Relaxed structures: Hf6WSi

In Hf6WSi, every W atom was replaced by Ge, Mo or Sn. Each began in the structure of Hf6WSi, and the atoms and the lattice relaxed within its symmetry.

Hf6WSi (Pm-3), relaxed in LDA (VASP):
{"group": "Pm-3", "cell": {"a": 5.299}, "sites": [["Hf", "6f", 0, 0.5, 0.2512], ["Si", "1b", 0.5, 0.5, 0.5], ["W", "1a", 0, 0, 0]]}

Hf6WSi (Pm-3), relaxed in MS-PBEl (VASP):
{"group": "Pm-3", "cell": {"a": 5.379}, "sites": [["Hf", "6f", 0, 0.5, 0.2493], ["Si", "1b", 0.5, 0.5, 0.5], ["W", "1a", 0, 0, 0]]}

Hf6GeSi (Pm-3), relaxed in PBEsol (our DFT code):
{"group": "Pm-3", "cell": {"a": 5.347}, "sites": [["Ge", "1a", 0, 0, 0], ["Hf", "6f", 0, 0.5, 0.2511], ["Si", "1b", 0.5, 0.5, 0.5]]}

Hf6GeSi (Pm-3), relaxed in LDA (VASP):
{"group": "Pm-3", "cell": {"a": 5.294}, "sites": [["Ge", "1a", 0, 0, 0], ["Hf", "6f", 0, 0.5, 0.2511], ["Si", "1b", 0.5, 0.5, 0.5]]}

Hf6GeSi (Pm-3), relaxed in MS-PBEl (VASP):
{"group": "Pm-3", "cell": {"a": 5.368}, "sites": [["Ge", "1a", 0, 0, 0], ["Hf", "6f", 0, 0.5, 0.2511], ["Si", "1b", 0.5, 0.5, 0.5]]}

Hf6GeSi (Pm-3), relaxed in HSE06 (our DFT code):
{"group": "Pm-3", "cell": {"a": 5.421}, "sites": [["Ge", "1a", 0, 0, 0], ["Hf", "6f", 0, 0.5, 0.2509], ["Si", "1b", 0.5, 0.5, 0.5]]}

Hf6MoSi (Pm-3), relaxed in PBEsol (our DFT code):
{"group": "Pm-3", "cell": {"a": 5.355}, "sites": [["Hf", "6f", 0, 0.5, 0.2506], ["Mo", "1a", 0, 0, 0], ["Si", "1b", 0.5, 0.5, 0.5]]}

Hf6MoSi (Pm-3), relaxed in LDA (VASP):
{"group": "Pm-3", "cell": {"a": 5.296}, "sites": [["Hf", "6f", 0, 0.5, 0.2516], ["Mo", "1a", 0, 0, 0], ["Si", "1b", 0.5, 0.5, 0.5]]}

Hf6MoSi (Pm-3), relaxed in MS-PBEl (VASP):
{"group": "Pm-3", "cell": {"a": 5.382}, "sites": [["Hf", "6f", 0, 0.5, 0.2499], ["Mo", "1a", 0, 0, 0], ["Si", "1b", 0.5, 0.5, 0.5]]}

Hf6MoSi (Pm-3), relaxed in HSE06 (our DFT code):
{"group": "Pm-3", "cell": {"a": 5.451}, "sites": [["Hf", "6f", 0, 0.5, 0.2462], ["Mo", "1a", 0, 0, 0], ["Si", "1b", 0.5, 0.5, 0.5]]}

Hf6SnSi (Pm-3), relaxed in PBEsol (our DFT code):
{"group": "Pm-3", "cell": {"a": 5.425}, "sites": [["Hf", "6f", 0, 0.5, 0.2533], ["Si", "1b", 0.5, 0.5, 0.5], ["Sn", "1a", 0, 0, 0]]}

Hf6SnSi (Pm-3), relaxed in LDA (VASP):
{"group": "Pm-3", "cell": {"a": 5.371}, "sites": [["Hf", "6f", 0, 0.5, 0.2536], ["Si", "1b", 0.5, 0.5, 0.5], ["Sn", "1a", 0, 0, 0]]}

Hf6SnSi (Pm-3), relaxed in MS-PBEl (VASP):
{"group": "Pm-3", "cell": {"a": 5.451}, "sites": [["Hf", "6f", 0, 0.5, 0.2532], ["Si", "1b", 0.5, 0.5, 0.5], ["Sn", "1a", 0, 0, 0]]}

Hf6SnSi (Pm-3), relaxed in HSE06 (our DFT code):
{"group": "Pm-3", "cell": {"a": 5.498}, "sites": [["Hf", "6f", 0, 0.5, 0.2526], ["Si", "1b", 0.5, 0.5, 0.5], ["Sn", "1a", 0, 0, 0]]}

Hf6SnSi (Pm-3), held on the lattice of Hf6WSi, relaxed in r2SCAN (our DFT code):
{"group": "Pm-3", "cell": {"a": 5.415}, "sites": [["Hf", "6f", 0, 0.5, 0.2534], ["Si", "1b", 0.5, 0.5, 0.5], ["Sn", "1a", 0, 0, 0]]}

Hf6SnSi (Pm-3), held on the lattice of Hf6WSi, relaxed in PBEsol (our DFT code):
{"group": "Pm-3", "cell": {"a": 5.357}, "sites": [["Hf", "6f", 0, 0.5, 0.2536], ["Si", "1b", 0.5, 0.5, 0.5], ["Sn", "1a", 0, 0, 0]]}

Hf6SnSi (Pm-3), held on the lattice of Hf6WSi, relaxed in LDA (VASP):
{"group": "Pm-3", "cell": {"a": 5.299}, "sites": [["Hf", "6f", 0, 0.5, 0.2539], ["Si", "1b", 0.5, 0.5, 0.5], ["Sn", "1a", 0, 0, 0]]}

Hf6SnSi (Pm-3), held on the lattice of Hf6WSi, relaxed in MS-PBEl (VASP):
{"group": "Pm-3", "cell": {"a": 5.379}, "sites": [["Hf", "6f", 0, 0.5, 0.2535], ["Si", "1b", 0.5, 0.5, 0.5], ["Sn", "1a", 0, 0, 0]]}

Hf6SnSi (Pm-3), held on the lattice of Hf6WSi, relaxed in HSE06 (our DFT code):
{"group": "Pm-3", "cell": {"a": 5.455}, "sites": [["Hf", "6f", 0, 0.5, 0.2527], ["Si", "1b", 0.5, 0.5, 0.5], ["Sn", "1a", 0, 0, 0]]}
